Computed properties of TiNbCo2Cu2 (P-3m1)

TiNbCo2Cu2 was derived from TiNbNi2Zn2 (P-3m1) by replacing Zn by Cu, then replacing Ni by Co.

r2SCAN: meta-GGA DFT (VASP), gave the structure
PBEsol: plane-wave DFT (GPAW), relaxed for itself
RPA@r2SCAN: random-phase approximation (VASP), at the r2SCAN geometry

Computing times, on virtual CPUs of a shared Intel Xeon server
Method | k-points | One run
r2SCAN (VASP) | 11×11×8 | not given
r2SCAN (GPAW) | 11×11×8 | 1.8 min on 8 CPUs
PBEsol (GPAW) | 11×11×8 | 90 s on 4 CPUs
SCAN (VASP) | 11×11×8 | not given
RPA@r2SCAN (VASP) | n/a | not given
One run is the wall time to compute the 6-atom cell from scratch, at fixed geometry with those k-points, plus any analysis of its bands, orbitals and charges, which differs between methods. The RPA's time for a cell covers about twenty starts of its program, on the primitive cell and several k-meshes, which count as one run.

A machine-learned potential finds that this structure, once disturbed, distorts and gains at least 86 meV per atom. The properties listed below are for a state with no moment on Co. The RPA's numerical error is about 5 meV per atom in a crystal with a clear gap and 15 in one without, or at times three times that, so it doesn't resolve smaller differences. Its formation energies count from magnetic elements whose own energies can be 0.1 to 0.2 eV per atom off. The density of states is a broadened average over interpolated bands, and can be 20% or more from the value at the Fermi level itself.

Formation energy (eV/atom): r2SCAN gives 0.078, PBEsol gives −0.027, RPA@r2SCAN gives 0.037
Volume per atom (Å³): r2SCAN gives 12.73, PBEsol gives 12.55
Density of states within 0.4 eV of E_F (states/eV per atom): r2SCAN gives 0.91, PBEsol gives 0.98

It has no band gap in r2SCAN.

At 0 K, the machine-learned potential MACE-MPA-0 finds it unstable, with imaginary vibration in a supercell of 48 atoms (down to 49i cm⁻¹). In r2SCAN it is unstable against its elements.

The crystal is trigonal (P-3m1). Its primitive cell in JSON:
{"lattice_angstrom": [[-2.0669, -3.5801, 0.0], [4.1339, 0.0, 0.0], [0.0, 0.0, 5.1605]], "species": ["Ti", "Co", "Co", "Cu", "Cu", "Nb"], "fractional": [[0.0, 0.0, 0.0], [0.3333, 0.6667, 0.3303], [0.6667, 0.3333, 0.6697], [0.3333, 0.6667, 0.8269], [0.6667, 0.3333, 0.1731], [0.0, 0.0, 0.5]]}